Relaxed structures: Sn3GeSi2N8

Biaxial strain was applied to Sn3GeSi2N8 in the (001) plane. Positive strain is tensile. Indices refer to the conventional cell of the ordered crystal (Pm). The atoms and the rest of the lattice relaxed, so that the only stress is the imposed one.

Sn3GeSi2N8 (Pm), -1.2% biaxial strain in the (001) plane, relaxed in PBEsol (VASP):
{"group": "Pm", "cell": {"a": 7.887, "b": 3.154, "c": 8.106, "beta": 115.37}, "sites": [["Ge", "1a", 0.2287, 0, 0.8601], ["N", "1a", 0.3047, 0, 0.673], ["N", "1a", 0.3163, 0, 0.3056], ["N", "1a", 0.7751, 0, 0], ["N", "1a", 0.973, 0, 0.7268], ["N", "1b", 0.0502, 0.5, 0.3828], ["N", "1b", 0.3051, 0.5, 0.0024], ["N", "1b", 0.6025, 0.5, 0.6014], ["N", "1b", 0.6426, 0.5, 0.3028], ["Si", "1a", 0.1835, 0, 0.4362], ["Si", "1b", 0.4021, 0.5, 0.2502], ["Sn", "1a", 0.5819, 0, 0.7379], ["Sn", "1b", 0.7882, 0.5, 0.1529], ["Sn", "1b", 0.8463, 0.5, 0.5678]]}

Sn3GeSi2N8 (Pm), -2.4% biaxial strain in the (001) plane, relaxed in PBEsol (VASP):
{"group": "Pm", "cell": {"a": 7.791, "b": 3.115, "c": 8.167, "beta": 115.02}, "sites": [["Ge", "1a", 0.2272, 0, 0.8592], ["N", "1a", 0.3066, 0, 0.675], ["N", "1a", 0.3123, 0, 0.3035], ["N", "1a", 0.7817, 0, 0.0011], ["N", "1a", 0.9699, 0, 0.7266], ["N", "1b", 0.0491, 0.5, 0.3874], ["N", "1b", 0.3046, 0.5, 0.0017], ["N", "1b", 0.6003, 0.5, 0.5989], ["N", "1b", 0.641, 0.5, 0.3013], ["Si", "1a", 0.1859, 0, 0.4408], ["Si", "1b", 0.398, 0.5, 0.2462], ["Sn", "1a", 0.588, 0, 0.7413], ["Sn", "1b", 0.7894, 0.5, 0.1536], ["Sn", "1b", 0.8461, 0.5, 0.5634]]}

Sn3GeSi2N8 (Pm), -3.6% biaxial strain in the (001) plane, relaxed in PBEsol (VASP):
{"group": "Pm", "cell": {"a": 7.696, "b": 3.077, "c": 8.226, "beta": 114.71}, "sites": [["Ge", "1a", 0.2255, 0, 0.8583], ["N", "1a", 0.3084, 0, 0.3015], ["N", "1a", 0.3086, 0, 0.6774], ["N", "1a", 0.789, 0, 0.0023], ["N", "1a", 0.9661, 0, 0.7262], ["N", "1b", 0.0486, 0.5, 0.3917], ["N", "1b", 0.3034, 0.5, 0.0012], ["N", "1b", 0.5969, 0.5, 0.5959], ["N", "1b", 0.6395, 0.5, 0.2995], ["Si", "1a", 0.189, 0, 0.4453], ["Si", "1b", 0.394, 0.5, 0.2425], ["Sn", "1a", 0.5944, 0, 0.7445], ["Sn", "1b", 0.7915, 0.5, 0.1545], ["Sn", "1b", 0.8451, 0.5, 0.5591]]}

Sn3GeSi2N8 (Pm), -3.6% biaxial strain in the (001) plane, other dimensions held, relaxed in PBEsol (VASP):
{"group": "Pm", "cell": {"a": 7.696, "b": 3.077, "c": 7.993, "beta": 114.95}, "sites": [["Ge", "1a", 0.2268, 0, 0.8678], ["N", "1a", 0.3055, 0, 0.6798], ["N", "1a", 0.3092, 0, 0.3058], ["N", "1a", 0.7945, 0, 0.993], ["N", "1a", 0.9671, 0, 0.7319], ["N", "1b", 0.0454, 0.5, 0.3887], ["N", "1b", 0.3053, 0.5, 0.009], ["N", "1b", 0.592, 0.5, 0.5834], ["N", "1b", 0.6431, 0.5, 0.2975], ["Si", "1a", 0.1828, 0, 0.4431], ["Si", "1b", 0.4029, 0.5, 0.2582], ["Sn", "1a", 0.5857, 0, 0.7346], ["Sn", "1b", 0.7893, 0.5, 0.1458], ["Sn", "1b", 0.8506, 0.5, 0.5614]]}
